Computed properties of HgPbF6 (P4/mmm)

HgPbF6 was derived from CdGeF6 (P4/mmm; itself made from AlF3 by substitution) by replacing Cd by Hg, then replacing Ge by Pb.

We optimised the atoms and lattice with plane-wave r2SCAN+D3(BJ) in VASP, keeping the symmetry. For comparison we relaxed it with PBE+D3(BJ) (Quantum ESPRESSO).

Computing times, on virtual CPUs of a shared server
Method | k-points | One run
r2SCAN+D3(BJ) (VASP) | 10×10×5 | not given
r2SCAN+D3(BJ) (GPAW) | 10×10×5 | 3.9 min on 8 CPUs
PBE+D3(BJ) (Quantum ESPRESSO) | 10×10×5 | not given
r2SCAN (VASP) | 10×10×5 | not given
One run is the wall time to compute the 8-atom cell from scratch, at fixed geometry with those k-points, plus any analysis of its bands, orbitals and charges, which differs between methods.

A machine-learned potential finds that this structure, once disturbed, distorts and gains at least 32 meV per atom. The density of states is a broadened average over interpolated bands, and can be 20% or more from the value at the Fermi level itself.

The crystal is tetragonal (P4/mmm). Its primitive cell in fractional coordinates:
a, b, c = 4.318, 4.318, 8.943 Å; α, β, γ = 90°, 90°, 90°
F 0 0.5 0
F 0.5 0 0
F 0 0 0.2712
F 0 0.5 0.5
F 0.5 0 0.5
F 0 0 0.7288
Pb 0 0 0.5
Hg 0 0 0

Formation energy (eV/atom): r2SCAN+D3(BJ) gives −1.783, PBE+D3(BJ) gives −1.626
Volume per atom (Å³): r2SCAN+D3(BJ) gives 20.84, PBE+D3(BJ) gives 21.40
Density of states at E_F (states/eV per atom): r2SCAN+D3(BJ) gives 0.13, PBE+D3(BJ) gives 0.13

It has no band gap in r2SCAN+D3(BJ), and the states at the Fermi level are mainly F p and Hg d.